CoPt4Pd3Si8 (Pm)

The starting structure is that of PtSi (Pnma), with 3/8 of the Pt replaced by Pd and 1/8 of the Pt replaced by Co in one ordered arrangement.

The geometry is from r2SCAN (VASP, 450 eV cutoff) under symmetry constraints. Values from PBEsol (VASP) and the machine-learned potential PET-OMat-S follow a separate relaxation.

Computing times, on virtual CPUs of a shared Intel Xeon server
Method | k-points | One run
r2SCAN (VASP) | 6×9×3 | not given
r2SCAN (GPAW) | 6×9×3 | 12 min on 8 CPUs
PBEsol (VASP) | 6×9×3 | not given
SCAN (GPAW) | 6×9×3 | 14 min on 8 CPUs
PET-OMat-S | n/a | under 1 s on 1 CPU
One run is the wall time to compute the 16-atom cell from scratch, at fixed geometry with those k-points, plus any analysis of its bands, orbitals and charges, which differs between methods.

The properties listed below are for a state with no moment on Co. The density of states is a broadened average over interpolated bands, and can be 20% or more from the value at the Fermi level itself. The k-mesh alone can make changes of about 3% in the density of states, so its trend here is hardly resolved.

Property | r2SCAN | PBEsol | PET-OMat-S
Formation energy (eV/atom) | −0.588 | −0.682 | −0.586
Volume per atom (Å³) | 14.51 | 14.31 | 14.77
Bulk modulus (GPa) | n/a | n/a | 163
Density of states within 0.4 eV of E_F (states/eV per atom) | 0.24 | 0.25 | n/a

It has no band gap in r2SCAN.

At 0 K, PET-OMat-S finds no imaginary vibration in a supercell of 64 atoms.

The crystal is monoclinic (Pm). Its primitive cell in extended XYZ format, in Å:
16
Lattice="5.5175 0 -0.0011 0 3.5143 0 -0.0488 0 11.9738" pbc="T T T"
Si 3.899 0 0.588
Si 1.732 1.757 5.471
Si 0.885 0 2.375
Si 4.615 1.757 3.318
Si 3.703 0 6.433
Si 1.671 1.757 11.613
Si 0.947 0 8.548
Si 4.489 1.757 9.485
Co 5.505 1.757 1.178
Pd 2.737 1.757 1.846
Pd 2.728 0 10.19
Pd -0.016 0 10.868
Pt 2.696 0 4.123
Pt 5.461 0 4.795
Pt 2.727 1.757 7.821
Pt -0.028 1.757 7.129